Relaxed structures: C6H4S4

Hydrostatic pressure was applied to C6H4S4. The atoms and the lattice relaxed at each pressure.

C6H4S4 (P21/c), relaxed in r2SCAN+rVV10:
{"group": "P2_1/c", "cell": {"a": 7.256, "b": 3.871, "c": 13.673, "beta": 100.66}, "sites": [["C", "4e", 0.0689, 0.5754, 0.5332], ["C", "4e", 0.2663, 0.6452, 0.1887], ["C", "4e", 0.3821, 0.6689, 0.1234], ["H", "4e", 0.3041, 0.5356, 0.2625], ["H", "4e", 0.4744, 0.0782, 0.3638], ["S", "4e", 0.0377, 0.7087, 0.6518], ["S", "4e", 0.2932, 0.6542, 0.5074]]}

C6H4S4 (P21/c), at 0.5 GPa, relaxed in r2SCAN+D3(BJ):
{"group": "P2_1/c", "cell": {"a": 7.195, "b": 3.83, "c": 13.518, "beta": 100.84}, "sites": [["C", "4e", 0.0693, 0.5773, 0.5335], ["C", "4e", 0.2683, 0.6389, 0.1905], ["C", "4e", 0.3848, 0.6631, 0.1246], ["H", "4e", 0.3065, 0.5274, 0.2649], ["H", "4e", 0.4708, 0.0706, 0.3624], ["S", "4e", 0.0378, 0.7136, 0.653], ["S", "4e", 0.295, 0.6576, 0.5074]]}

C6H4S4 (P21/c), at 0.5 GPa, relaxed in rVV10:
{"group": "P2_1/c", "cell": {"a": 7.22, "b": 3.861, "c": 13.464, "beta": 101.11}, "sites": [["C", "4e", 0.0696, 0.5785, 0.5335], ["C", "4e", 0.2709, 0.6324, 0.1919], ["C", "4e", 0.3871, 0.6584, 0.1253], ["H", "4e", 0.3099, 0.5191, 0.2669], ["H", "4e", 0.468, 0.0655, 0.362], ["S", "4e", 0.0384, 0.72, 0.6544], ["S", "4e", 0.2963, 0.6583, 0.5067]]}

C6H4S4 (P21/c), at 0.5 GPa, relaxed in r2SCAN+rVV10:
{"group": "P2_1/c", "cell": {"a": 7.197, "b": 3.811, "c": 13.527, "beta": 100.76}, "sites": [["C", "4e", 0.0692, 0.5774, 0.5335], ["C", "4e", 0.2677, 0.6382, 0.1906], ["C", "4e", 0.3845, 0.6625, 0.1248], ["H", "4e", 0.3058, 0.5268, 0.2652], ["H", "4e", 0.4708, 0.0699, 0.3621], ["S", "4e", 0.0371, 0.7142, 0.653], ["S", "4e", 0.295, 0.6581, 0.5074]]}

C6H4S4 (P21/c), at 1 GPa, relaxed in r2SCAN+D3(BJ):
{"group": "P2_1/c", "cell": {"a": 7.148, "b": 3.78, "c": 13.406, "beta": 100.86}, "sites": [["C", "4e", 0.0696, 0.5788, 0.5337], ["C", "4e", 0.2692, 0.6341, 0.1921], ["C", "4e", 0.3867, 0.6586, 0.1257], ["H", "4e", 0.3077, 0.5216, 0.2671], ["H", "4e", 0.4679, 0.0649, 0.361], ["S", "4e", 0.0371, 0.7178, 0.6539], ["S", "4e", 0.2964, 0.6607, 0.5074]]}

C6H4S4 (P21/c), at 1 GPa, relaxed in rVV10:
{"group": "P2_1/c", "cell": {"a": 7.179, "b": 3.813, "c": 13.37, "beta": 101.09}, "sites": [["C", "4e", 0.0698, 0.5799, 0.5337], ["C", "4e", 0.2714, 0.6282, 0.1932], ["C", "4e", 0.3885, 0.6542, 0.1262], ["H", "4e", 0.3105, 0.514, 0.2688], ["H", "4e", 0.4657, 0.0602, 0.3607], ["S", "4e", 0.0376, 0.7237, 0.6551], ["S", "4e", 0.2975, 0.6614, 0.5067]]}

C6H4S4 (P21/c), at 1 GPa, relaxed in r2SCAN+rVV10:
{"group": "P2_1/c", "cell": {"a": 7.15, "b": 3.764, "c": 13.415, "beta": 100.79}, "sites": [["C", "4e", 0.0695, 0.579, 0.5337], ["C", "4e", 0.2687, 0.633, 0.1921], ["C", "4e", 0.3864, 0.6577, 0.1258], ["H", "4e", 0.307, 0.5205, 0.2672], ["H", "4e", 0.468, 0.0639, 0.3608], ["S", "4e", 0.0365, 0.7185, 0.6538], ["S", "4e", 0.2964, 0.6613, 0.5074]]}

C6H4S4 (P21/c), at 1.5 GPa, relaxed in r2SCAN+rVV10:
{"group": "P2_1/c", "cell": {"a": 7.111, "b": 3.724, "c": 13.322, "beta": 100.83}, "sites": [["C", "4e", 0.0697, 0.5804, 0.5339], ["C", "4e", 0.2694, 0.6283, 0.1933], ["C", "4e", 0.3879, 0.6533, 0.1266], ["H", "4e", 0.3079, 0.5147, 0.2689], ["H", "4e", 0.4658, 0.0583, 0.3598], ["S", "4e", 0.036, 0.7223, 0.6545], ["S", "4e", 0.2975, 0.664, 0.5074]]}
